Relaxed structures: Sc3In2GaN6

In Sc3In2GaN6, one In atom in 6 (site 1 of 2) was replaced by Ti, Ge or Pb. All runs used one cell of 36 atoms, in which the atoms and the lattice relaxed.

Sc3In2GaN6 (P3m1), relaxed in PBEsol (VASP):
{"group": "P3m1", "cell": {"a": 3.185, "c": 15.5}, "sites": [["Ga", "1c", "2/3", "1/3", 0.6731], ["In", "1a", 0, 0, 0.5076], ["In", "1b", "1/3", "2/3", 0.331], ["N", "1a", 0, 0, 0.2426], ["N", "1a", 0, 0, 0.7487], ["N", "1b", "1/3", "2/3", 0.079], ["N", "1b", "1/3", "2/3", 0.5983], ["N", "1c", "2/3", "1/3", 0.4195], ["N", "1c", "2/3", "1/3", 0.9129], ["Sc", "1a", 0, 0, 0.9957], ["Sc", "1b", "1/3", "2/3", 0.8293], ["Sc", "1c", "2/3", "1/3", 0.1622]]}

Ti substituting for In (site 1 of 2) in Sc3In2GaN6 (P3m1), 1 in 6, relaxed in PBEsol (VASP):
36
Lattice="4.7611 -2.772 -0.0193 0.0201 -5.5092 0.0193 0.0942 0.0544 -15.4835" pbc="T T T"
Sc 3.308 -5.454 -15.443
Sc 0.142 -5.44 -15.423
Sc 1.713 -2.691 -15.443
N 3.323 -7.286 -14.11
N 1.73 -4.523 -14.11
N 0.134 -1.763 -14.11
Sc 1.745 -6.357 -12.877
Sc 0.15 -3.594 -12.877
Sc 3.313 -3.609 -12.917
N 3.333 -5.456 -11.504
N 0.168 -5.425 -11.538
N 1.724 -2.669 -11.504
Ga 3.37 -7.348 -10.473
Ga 0.104 -1.691 -10.473
Ga 1.747 -4.514 -10.45
N 3.158 -3.699 -9.204
N 4.704 -6.649 -9.107
N 1.376 -0.885 -9.107
In 3.223 -5.513 -7.878
Ti 0.145 -5.439 -7.851
In 1.619 -2.735 -7.878
N 1.475 -4.67 -6.622
N 4.744 -4.567 -6.554
N 3.2 -1.891 -6.554
In 4.758 -6.438 -5.14
In 3.19 -3.68 -5.142
In 1.586 -0.944 -5.14
N 3.182 -5.514 -3.816
N 1.598 -2.77 -3.816
N 4.773 -2.766 -3.819
Sc 1.611 -4.592 -2.507
Sc 4.779 -4.6 -2.523
Sc 3.189 -1.845 -2.523
N 3.202 -3.674 -1.256
N 1.627 -6.425 -1.236
N 0.031 -3.662 -1.236

Ge substituting for In (site 1 of 2) in Sc3In2GaN6 (P3m1), 1 in 6, relaxed in PBEsol (VASP):
{"group": "P31m", "cell": {"a": 5.492, "c": 15.42}, "sites": [["Ga", "3c", 0, 0.6825, 0.674], ["Ge", "1a", 0, 0, 0.5074], ["In", "2b", "1/3", "2/3", 0.5093], ["In", "3c", 0, 0.3309, 0.3323], ["N", "1a", 0, 0, 0.2443], ["N", "1a", 0, 0, 0.7481], ["N", "2b", "1/3", "2/3", 0.2478], ["N", "2b", "1/3", "2/3", 0.7397], ["N", "3c", 0, 0.2977, 0.5882], ["N", "3c", 0, 0.3333, 0.0804], ["N", "3c", 0, 0.6666, 0.9108], ["N", "3c", 0, 0.6893, 0.4268], ["Sc", "1a", 0, 0, 0.9965], ["Sc", "2b", "1/3", "2/3", 0.9966], ["Sc", "3c", 0, 0.3336, 0.8313], ["Sc", "3c", 0, 0.6677, 0.1621]]}

Pb substituting for In (site 1 of 2) in Sc3In2GaN6 (P3m1), 1 in 6, relaxed in PBEsol (VASP):
{"group": "P31m", "cell": {"a": 5.543, "c": 15.592}, "sites": [["Ga", "3c", 0, 0.6652, 0.6759], ["In", "2b", "1/3", "2/3", 0.5076], ["In", "3c", 0, 0.3328, 0.3282], ["N", "1a", 0, 0, 0.2421], ["N", "1a", 0, 0, 0.7479], ["N", "2b", "1/3", "2/3", 0.2401], ["N", "2b", "1/3", "2/3", 0.7518], ["N", "3c", 0, 0.3333, 0.0785], ["N", "3c", 0, 0.3485, 0.6013], ["N", "3c", 0, 0.6544, 0.4161], ["N", "3c", 0, 0.6669, 0.9135], ["Pb", "1a", 0, 0, 0.5078], ["Sc", "1a", 0, 0, 0.9957], ["Sc", "2b", "1/3", "2/3", 0.9958], ["Sc", "3c", 0, 0.334, 0.8309], ["Sc", "3c", 0, 0.6659, 0.1608]]}
